Relaxed structures: Fe3Ga

Hydrostatic pressure was applied to Fe3Ga. The atoms and the lattice relaxed at each pressure.

Fe3Ga (Fm-3m), spin-polarized, relaxed in rMS-RPBEl (VASP):
{"group": "Fm-3m", "cell": {"a": 5.757}, "sites": [["Fe", "4a", 0, 0, 0], ["Fe", "8c", 0.25, 0.25, 0.25], ["Ga", "4b", 0, 0, 0.5]]}

Fe3Ga (Fm-3m), at 2 GPa, spin-polarized, relaxed in r2SCAN (our DFT code):
{"group": "Fm-3m", "cell": {"a": 5.771}, "sites": [["Fe", "4a", 0, 0, 0], ["Fe", "8c", 0.25, 0.25, 0.25], ["Ga", "4b", 0, 0, 0.5]]}

Fe3Ga (Fm-3m), at 2 GPa, spin-polarized, relaxed in PBEsol (GPAW):
{"group": "Fm-3m", "cell": {"a": 5.68}, "sites": [["Fe", "4a", 0, 0, 0], ["Fe", "8c", 0.25, 0.25, 0.25], ["Ga", "4b", 0, 0, 0.5]]}

Fe3Ga (Fm-3m), at 2 GPa, spin-polarized, relaxed in LDA (our DFT code):
{"group": "Fm-3m", "cell": {"a": 5.576}, "sites": [["Fe", "4a", 0, 0, 0], ["Fe", "8c", 0.25, 0.25, 0.25], ["Ga", "4b", 0, 0, 0.5]]}

Fe3Ga (Fm-3m), at 2 GPa, spin-polarized, relaxed in rMS-RPBEl (VASP):
{"group": "Fm-3m", "cell": {"a": 5.732}, "sites": [["Fe", "4a", 0, 0, 0], ["Fe", "8c", 0.25, 0.25, 0.25], ["Ga", "4b", 0, 0, 0.5]]}

Fe3Ga (Fm-3m), at 2 GPa, spin-polarized, relaxed in HISS (our DFT code):
{"group": "Fm-3m", "cell": {"a": 5.869}, "sites": [["Fe", "4a", 0, 0, 0], ["Fe", "8c", 0.25, 0.25, 0.25], ["Ga", "4b", 0, 0, 0.5]]}

Fe3Ga (Fm-3m), at 2 GPa, spin-polarized, relaxed in HSE06 (our DFT code):
{"group": "Fm-3m", "cell": {"a": 5.879}, "sites": [["Fe", "4a", 0, 0, 0], ["Fe", "8c", 0.25, 0.25, 0.25], ["Ga", "4b", 0, 0, 0.5]]}

Fe3Ga (Fm-3m), at 4 GPa, spin-polarized, relaxed in r2SCAN (our DFT code):
{"group": "Fm-3m", "cell": {"a": 5.75}, "sites": [["Fe", "4a", 0, 0, 0], ["Fe", "8c", 0.25, 0.25, 0.25], ["Ga", "4b", 0, 0, 0.5]]}

Fe3Ga (Fm-3m), at 4 GPa, spin-polarized, relaxed in PBEsol (GPAW):
{"group": "Fm-3m", "cell": {"a": 5.662}, "sites": [["Fe", "4a", 0, 0, 0], ["Fe", "8c", 0.25, 0.25, 0.25], ["Ga", "4b", 0, 0, 0.5]]}

Fe3Ga (Fm-3m), at 4 GPa, spin-polarized, relaxed in LDA (our DFT code):
{"group": "Fm-3m", "cell": {"a": 5.56}, "sites": [["Fe", "4a", 0, 0, 0], ["Fe", "8c", 0.25, 0.25, 0.25], ["Ga", "4b", 0, 0, 0.5]]}

Fe3Ga (Fm-3m), at 4 GPa, spin-polarized, relaxed in rMS-RPBEl (VASP):
{"group": "Fm-3m", "cell": {"a": 5.708}, "sites": [["Fe", "4a", 0, 0, 0], ["Fe", "8c", 0.25, 0.25, 0.25], ["Ga", "4b", 0, 0, 0.5]]}

Fe3Ga (Fm-3m), at 4 GPa, spin-polarized, relaxed in HISS (our DFT code):
{"group": "Fm-3m", "cell": {"a": 5.845}, "sites": [["Fe", "4a", 0, 0, 0], ["Fe", "8c", 0.25, 0.25, 0.25], ["Ga", "4b", 0, 0, 0.5]]}

Fe3Ga (Fm-3m), at 4 GPa, spin-polarized, relaxed in HSE06 (our DFT code):
{"group": "Fm-3m", "cell": {"a": 5.848}, "sites": [["Fe", "4a", 0, 0, 0], ["Fe", "8c", 0.25, 0.25, 0.25], ["Ga", "4b", 0, 0, 0.5]]}

Fe3Ga (Fm-3m), at 6 GPa, spin-polarized, relaxed in r2SCAN (our DFT code):
{"group": "Fm-3m", "cell": {"a": 5.729}, "sites": [["Fe", "4a", 0, 0, 0], ["Fe", "8c", 0.25, 0.25, 0.25], ["Ga", "4b", 0, 0, 0.5]]}

Fe3Ga (Fm-3m), at 6 GPa, spin-polarized, relaxed in PBEsol (GPAW):
{"group": "Fm-3m", "cell": {"a": 5.646}, "sites": [["Fe", "4a", 0, 0, 0], ["Fe", "8c", 0.25, 0.25, 0.25], ["Ga", "4b", 0, 0, 0.5]]}

Fe3Ga (Fm-3m), at 6 GPa, spin-polarized, relaxed in LDA (our DFT code):
{"group": "Fm-3m", "cell": {"a": 5.544}, "sites": [["Fe", "4a", 0, 0, 0], ["Fe", "8c", 0.25, 0.25, 0.25], ["Ga", "4b", 0, 0, 0.5]]}

Fe3Ga (Fm-3m), at 6 GPa, spin-polarized, relaxed in rMS-RPBEl (VASP):
{"group": "Fm-3m", "cell": {"a": 5.688}, "sites": [["Fe", "4a", 0, 0, 0], ["Fe", "8c", 0.25, 0.25, 0.25], ["Ga", "4b", 0, 0, 0.5]]}

Fe3Ga (Fm-3m), at 6 GPa, spin-polarized, relaxed in HISS (our DFT code):
{"group": "Fm-3m", "cell": {"a": 5.822}, "sites": [["Fe", "4a", 0, 0, 0], ["Fe", "8c", 0.25, 0.25, 0.25], ["Ga", "4b", 0, 0, 0.5]]}

Fe3Ga (Fm-3m), at 6 GPa, spin-polarized, relaxed in HSE06 (our DFT code):
{"group": "Fm-3m", "cell": {"a": 5.82}, "sites": [["Fe", "4a", 0, 0, 0], ["Fe", "8c", 0.25, 0.25, 0.25], ["Ga", "4b", 0, 0, 0.5]]}
